Crystal record: Tb7Ni4InSi12 (P4/m)

The starting structure is that of Dy7Co4InGe12 (P4/m), with Dy replaced by Tb, Co replaced by Ni, and Ge replaced by Si.

Method
VASP relaxed the atoms and the lattice in PBE, with PBE PAW potentials (Si, Ni_pv, In_d, Tb_3), a 520 eV cutoff, Gaussian smearing of 0.1 eV and 3×3×7 k-points along the computed cell's own vectors. The spins are collinear and spin–orbit coupling is left out, so no moment has an orbital part. An atom's moment is the part within a sphere round it, so the atoms' moments needn't add up to the cell's.

Computing times, on virtual CPUs of a shared Intel Xeon server
Method | k-points | Work | Runs | Total CPU time
PBE (VASP) | 3×3×7 | 1 cell of 24 atoms, relaxed | 4 | 3 h
A total includes any relaxation, mostly from another method's geometry, and further runs for band edges, spin states, other properties or references, whose cells and meshes can differ.

The 4f electrons of Tb are frozen in the core, as in Tb³⁺, so no computed moment includes theirs. By Hund's rules the free ion has 9 μB, from spin and orbit together, and a crystal's field can lower that. The PBE formation energy is against the pure elements, each relaxed by the same method, and has no fitted corrections. In a test on known compounds, such values lay typically 0.05 eV per atom from measured enthalpies, and over 0.18 in one case of ten. It doesn't show whether the crystal is stable against other compounds.

Results
Net spin moment of the 24-atom cell, without the 4f electrons of Tb: PBE gives 0.00 μB
Formation energy: PBE gives −0.734 eV/atom
Volume: PBE gives 17.63 Å³ per atom

In PBE the state given has no atom with a moment of 0.1 μB or more, and no gap or one of under 0.1 eV. Its spins started with sizes of 1.5 μB on Ni. The crystal was first relaxed from a start with parallel spins, and two other patterns of signs were then tried at that geometry. Both ended with much the same moments as the first. An order that wasn't tried may lie lower. The relaxation kept the symmetry of the atoms and their starting spins. Any distortions of under 0.02 Å were then averaged out.

Structure
The crystal is tetragonal, P4/m (No. 83), with a = 10.095 Å, c = 4.152 Å. These and the sites are of the conventional cell, and the computed one has 24 atoms.

Element | Site | Position | Spin moment in PBE, without the 4f electrons of Tb (μB)
Si | 4j | 0.2872, 0.1133, 0 | 0.00
Si | 4j | 0.2112, 0.4917, 0 | 0.00
Si | 4k | 0.0416, 0.2048, 1/2 | 0.00
Ni | 4j | 0.1161, 0.2778, 0 | 0.00
In | 1c | 1/2, 1/2, 0 | 0.00
Tb | 4k | 0.3220, 0.3203, 1/2 | 0.00
Tb | 2f | 0, 1/2, 1/2 | 0.00
Tb | 1a | 0, 0, 0 | 0.00